Relaxed structures: NbC

One point defect at a time was put into strained NbC: C vacancy; N interstitial; B interstitial. The perfect cell has 32 atoms. Its lattice was held, and the atoms relaxed.

A neutral C vacancy in NbC (I4/mmm), under +1.6% of biaxial strain in the (001) plane, 32-atom cell, relaxed in PBEsol (VASP):
{"group": "I4/mmm", "cell": {"a": 9.039, "c": 8.84}, "sites": [["C", "2b", 0, 0, 0.5], ["C", "4c", 0, 0.5, 0], ["C", "8h", 0.2489, 0.2489, 0], ["C", "16n", 0, 0.2482, 0.2484], ["Nb", "4d", 0, 0.5, 0.25], ["Nb", "4e", 0, 0, 0.2621], ["Nb", "8f", 0.25, 0.25, 0.25], ["Nb", "8i", 0, 0.2656, 0], ["Nb", "8j", 0, 0.2503, 0.5]]}

A neutral N interstitial in NbC (I4/mmm), under +1.6% of biaxial strain in the (001) plane, 32-atom cell, relaxed in PBEsol (VASP):
33
Lattice="0 -6.3912 -4.4201 6.3912 0 4.4201 -6.3912 0 4.4201" pbc="T T T"
C -3.164 -6.384 -2.196
C 0.036 -6.39 -2.209
Nb 1.727 -4.793 -2.112
Nb 0.004 -6.343 -0.007
C -1.557 -4.793 0.01
C 1.63 -4.793 0.023
C 4.721 -4.793 0.023
Nb -3.059 -3.187 0.048
Nb 0.004 -3.244 -0.007
C -1.585 -1.614 0.015
C 1.619 -1.604 0.023
Nb -0.043 -0.188 0.049
C -4.553 -4.793 0.119
Nb 1.712 -4.793 2.134
Nb -1.581 -4.793 2.234
Nb 4.829 -4.793 2.179
C -6.355 -3.197 2.212
C -3.165 -3.186 2.234
C 3.228 -3.202 2.224
C -0.009 -3.139 2.186
Nb -4.796 -1.572 2.23
Nb -1.622 -1.596 2.224
Nb 1.595 -1.624 2.23
Nb 4.769 -1.6 2.224
C 3.226 -0.009 2.234
N 0.694 -4.793 3.882
Nb -3.206 -3.168 4.419
C -1.585 -1.581 4.435
C 1.619 -1.592 4.443
Nb 3.185 -0.028 4.419
Nb -0.043 -3.008 4.469
Nb -3.059 -0.009 4.468
C -0.009 -0.057 6.606

A neutral B interstitial in NbC (I4/mmm), under +1.6% of biaxial strain in the (001) plane, 32-atom cell, relaxed in PBEsol (VASP):
{"group": "I-42m", "cell": {"a": 9.039, "c": 8.84}, "sites": [["B", "2a", 0, 0, 0], ["C", "8i", 0.1116, 0.1116, 0.8868], ["C", "8i", 0.1284, 0.1284, 0.3807], ["C", "16j", 0.1181, 0.3712, 0.6283], ["Nb", "8i", 0.1208, 0.1208, 0.6257], ["Nb", "8i", 0.1461, 0.1461, 0.1414], ["Nb", "16j", 0.122, 0.3774, 0.8783]]}
